Monoclinic TaV3Ga4 from first principles

This crystal was derived from TaGa (Cmcm) by replacing 75% of the Ta by V in an ordered pattern.

How was it computed?
The geometry is from r2SCAN (500 eV cutoff) under symmetry constraints. Values from the hybrid HSE06 and PBEsol follow a separate relaxation.

Computing times, on virtual CPUs of a shared AMD EPYC server
Method | k-points | One run
r2SCAN | 11×11×11 | 3.4 min on 2 CPUs
PBEsol | 11×11×11 | 3.8 min on 1 CPU
r2SCAN+rVV10+SOC | 11×11×11 | 5 min on 6 CPUs
HSE06 | 9×9×9 | 2.1 min on 12 CPUs
PBEsol+DMFT (w2dynamics) | 8×8×6 | not given
One run is the wall time to compute the 8-atom cell from scratch, at fixed geometry with those k-points, plus any analysis of its bands, orbitals and charges, which differs between methods. DMFT's k-points and times are for primitive cells, which can have fewer atoms, and one run covers its bands and all the iterations of its loop.

The cell's proportions changed by 56% as it relaxed. HSE06 tends to make a metal's bands too wide and its moments too large, so a GGA is often nearer to measurement. The density of states is a broadened average over interpolated bands, and can be 20% or more from the value at the Fermi level itself. The k-mesh alone changes the proportions of a cell here by 15.8%, so axial ratios and single lattice constants are uncertain by about that much.

Where are the atoms?
data_TaV3Ga4
_symmetry_space_group_name_H-M 'Cm'
_symmetry_Int_Tables_number 8
_cell_length_a 5.461
_cell_length_b 8.766
_cell_length_c 5.357
_cell_angle_alpha 90
_cell_angle_beta 115.15
_cell_angle_gamma 90
loop_
_atom_site_label
_atom_site_fract_x
_atom_site_fract_y
_atom_site_fract_z
Ga1 0.05 0.2492 0.8497
Ga2 0.1974 0 0.1465
Ga3 0.7129 0 0.1573
V1 0.0118 0.2564 0.3584
Ta1 0.2356 0 0.6435
V2 0.7306 0 0.6365

What is known of its stability?
At 0 K, r2SCAN finds no imaginary vibration at the zone centre.

What does the calculation predict?
Method | Formation energy (eV/atom) | Volume per atom (Å³) | Bulk modulus (GPa) | Density of states within 0.4 eV of E_F (states/eV per atom)
r2SCAN | −0.205 | 14.51 | n/a | 0.51
HSE06 | −0.267 | 14.55 | n/a | 0.35
PBEsol | −0.187 | 14.27 | 162 | 0.59

It has no band gap in r2SCAN, and the states at the Fermi level are mainly V d. It has none in HSE06 either. The machine-learned potential SevenNet-0 has no result, as it relaxes the crystal to another structure. Dynamical mean-field theory (PBEsol+DMFT in w2dynamics; U = 4.9 eV and J = 0.64 eV on V d) describes the paramagnet at 600 K. Such results depend on U and J. The paramagnet is a Fermi liquid. It has a mass enhancement of 1.3 and no large unscreened d moment.